Crystal record: Pb2MgSn2Se5 (R-3m)

Pb2MgSn2Se5 was built from Pb2CdSn2S5 (R-3m; itself made from PbS by substitution) by replacing Cd by Mg, then replacing S by Se.

Method
r2SCAN: meta-GGA DFT (VASP), gave the structure
HSE06: hybrid DFT (VASP), at the r2SCAN geometry
PBEsol: plane-wave DFT (VASP), relaxed for itself
PET-OMat-S: machine-learned potential, relaxed for itself

Computing times, on virtual CPUs of a shared Intel Xeon server
Method | k-points | One run
r2SCAN (VASP) | 9×9×9 | 4.3 min on 8 CPUs
PBEsol (VASP) | 9×9×9 | 3.2 min on 4 CPUs
mBEEF (VASP) | 9×9×9 | 7.3 min on 4 CPUs
TPSS (VASP) | 9×9×9 | 15 min on 1 CPU
HSE06 (VASP) | 5×5×5 | 99 min on 16 CPUs
PET-OMat-S | n/a | under 1 s on 1 CPU
One run is the wall time to compute the 10-atom cell from scratch, at fixed geometry with those k-points, plus any analysis of its bands, orbitals and charges, which differs between methods.

Spin-orbit coupling is left out of the properties listed below, though the crystal holds Pb. The density of states is a broadened average over interpolated bands, and can be 20% or more from the value at the Fermi level itself.

Structure
Trigonal, R-3m (No. 166, hexagonal axes), with a = 4.227 Å, c = 52.174 Å
Se 6c (0, 0, 0.0957), 3b (0, 0, 1/2), 6c (0, 0, 0.3056)
Mg 3a (0, 0, 0)
Sn 6c (0, 0, 0.3958)
Pb 6c (0, 0, 0.2020)

Stability
At 0 K, PET-OMat-S finds no imaginary vibration in a supercell of 40 atoms.

Properties
Property | Method and value
Band gap (eV) | r2SCAN gives 0.17, HSE06 gives 0.30, PBEsol gives 0.00
Formation energy (eV/atom) | r2SCAN gives −0.688, PBEsol gives −0.614, PET-OMat-S gives −0.620
Volume per atom (Å³) | r2SCAN gives 26.91, PBEsol gives 26.09, PET-OMat-S gives 27.36
Bulk modulus (GPa) | PET-OMat-S gives 47
Density of states at E_F (states/eV per atom) | PBEsol gives 0.02